Relaxed structures: SnSSe

Sheets with different numbers of (0001) layers were taken from layered SnSSe, stacked as in the bulk. Each sheet stands free in vacuum, and its atoms and in-plane lattice relaxed.

SnSSe (P3m1), relaxed in PBE+D3(BJ) (GPAW):
{"group": "P3m1", "cell": {"a": 3.747, "c": 11.826}, "sites": [["S", "1a", 0, 0, 0.7573], ["S", "1b", "1/3", "2/3", 0.9925], ["Se", "1b", "1/3", "2/3", 0.4976], ["Se", "1c", "2/3", "1/3", 0.2523], ["Sn", "1a", 0, 0, 0.1158], ["Sn", "1c", "2/3", "1/3", 0.6345]]}

A sheet of SnSSe (P3m1), 2 layers, relaxed in PBE+D3(BJ) (GPAW):
6
Lattice="3.7415 0 0 -1.8708 3.2403 0 0 0 22.0452" pbc="T T F"
S 0 2.16 6.476
Sn 0 0 7.938
Se 1.871 1.08 9.558
Se 0 2.16 12.489
Sn 1.871 1.08 14.11
S 0 0 15.57

A sheet of SnSSe (P3m1), 3 layers, relaxed in PBE+D3(BJ) (GPAW):
9
Lattice="3.7436 0 0 -1.8718 3.2421 0 0 0 27.8989" pbc="T T F"
S 0 2.161 6.473
Sn 0 0 7.934
Se 1.872 1.081 9.553
Se 0 2.161 12.473
Sn 1.872 1.081 14.093
S 0 0 15.548
S 0 2.161 18.347
Sn 0 0 19.806
Se 1.872 1.081 21.422

A sheet of SnSSe (P3m1), 4 layers, relaxed in PBE+D3(BJ) (GPAW):
12
Lattice="3.7441 0 0 -1.8721 3.2425 0 0 0 33.8718" pbc="T T F"
S 0 2.162 6.473
Sn 0 0 7.934
Se 1.872 1.081 9.552
Se 0 2.162 12.468
Sn 1.872 1.081 14.087
S 0 0 15.542
S 0 2.162 18.331
Sn 0 0 19.79
Se 1.872 1.081 21.406
Se 0 2.162 24.321
Sn 1.872 1.081 25.941
S 0 0 27.399
